Zn6S2SeTe3 (Cm)

This crystal was derived from Cd6S2SeTe3 (Cm; itself made from CdS by substitution) by replacing Cd by Zn.

How was it computed?
VASP relaxed the cell in LDA, with PBE PAW potentials (S, Zn, Se, Te), a 450 eV cutoff, Gaussian smearing of 0.02 eV. That geometry also served for the hybrid PBE0@PBE (GPAW). A copy was also relaxed with the machine-learned potential SevenNet-0.

Computing times, on virtual CPUs of a shared server
Method | k-points | One run
LDA (VASP) | 6×6×3 | not given
PBE0@PBE (GPAW) | 3×3×2 | 3.8 min on 4 CPUs
SevenNet-0 | n/a | under 1 s on 1 CPU
One run is the wall time to compute the 12-atom cell from scratch, at fixed geometry with those k-points, plus any analysis of its bands, orbitals and charges, which differs between methods.

Spin-orbit coupling is left out of the properties listed below, though the crystal holds Te. The formation energy's elemental references include the S8 molecule.

What does the calculation predict?
Property | LDA | PBE0@PBE | SevenNet-0
Band gap (eV) | 0.95 | 2.78 | n/a
Formation energy (eV/atom) | −0.559 | n/a | −0.593
Volume per atom (Å³) | 23.15 | n/a | 25.28
Bulk modulus (GPa) | n/a | n/a | 51

In LDA the gap is direct; the valence edge is mainly Te p.

What is known of its stability?
At 0 K, SevenNet-0 finds no imaginary vibration in a supercell of 24 atoms.

Where are the atoms?
{"space_group": "Cm (No. 8)", "abc_angstrom": [14.981, 4.029, 9.57], "angles": [90, 105.87, 90], "sites": [["S", "2a", 0.1846, 0, 0.4844], ["S", "2a", 0.2377, 0, 0.0977], ["Se", "2a", 0.8401, 0, 0.8228], ["Zn", "2a", 0.0657, 0, 0.5933], ["Zn", "2a", 0.4354, 0, 0.8769], ["Zn", "2a", 0.3804, 0, 0.2644], ["Zn", "2a", 0.7659, 0, 0.562], ["Zn", "2a", 0.727, 0, 0.9658], ["Zn", "2a", 0.1286, 0, 0.2313], ["Te", "2a", 0.5729, 0, 0.7625], ["Te", "2a", 0.5189, 0, 0.1529], ["Te", "2a", 0.8968, 0, 0.4321]]}